Computed properties of ZrGe5N8 (R-3m)

The starting structure is that of Ge3N4 (Fd-3m), with 1/6 of the Ge replaced by Zr in one ordered arrangement.

Method
The geometry is from LDA (Quantum ESPRESSO, 60 Ry cutoff) under symmetry constraints. Single-point runs followed with the hybrid PBE0 (VASP). Values from the machine-learned potential PET-OMat-S+D3(BJ) follow a separate relaxation.

Computing times, on virtual CPUs of a shared server
Method | k-points | One run
LDA (Quantum ESPRESSO) | 5×5×5 | 2.1 min on 4 CPUs
r2SCAN (GPAW) | 5×5×5 | not given
PBE0 (VASP) | 3×3×3 | not given
PET-OMat-S+D3(BJ) | n/a | under 1 s on 1 CPU
One run is the wall time to compute the 14-atom cell from scratch, at fixed geometry with those k-points, plus any analysis of its bands, orbitals and charges, which differs between methods.

Structure
The crystal is trigonal (R-3m). Its primitive cell in fractional coordinates:
a, b, c = 5.903, 5.903, 5.903 Å; α, β, γ = 60.14°, 60.14°, 60.14°
N 0.7357 0.2469 0.2469
N 0.7409 0.7409 0.7409
N 0.7531 0.7531 0.2643
N 0.7531 0.2643 0.7531
N 0.2469 0.2469 0.7357
N 0.2469 0.7357 0.2469
N 0.2643 0.7531 0.7531
N 0.2591 0.2591 0.2591
Ge 0.5 0.5 0
Ge 0.5 0 0.5
Ge 0 0.5 0.5
Ge 0.8801 0.8801 0.8801
Ge 0.1199 0.1199 0.1199
Zr 0.5 0.5 0.5

Properties
Property | Method and value
Band gap (eV) | LDA gives 0.98, PBE0 gives 3.09
Formation energy (eV/atom) | LDA gives −0.449, PET-OMat-S+D3(BJ) gives −0.278
Volume per atom (Å³) | LDA gives 10.42, PET-OMat-S+D3(BJ) gives 10.72
Bulk modulus (GPa) | PET-OMat-S+D3(BJ) gives 201
Harmonic-mean electron mass (m_e) | LDA gives 0.229

In LDA the gap is direct; the valence edge is mainly N p; the conduction edge is mainly Ge s and N s. Local-orbital rev-vdW-DF2 in the program CP2K disagrees on the harmonic-mean electron mass, giving 0.116 m_e.

Stability
At 0 K, PET-OMat-S+D3(BJ) finds no imaginary vibration at the zone centre.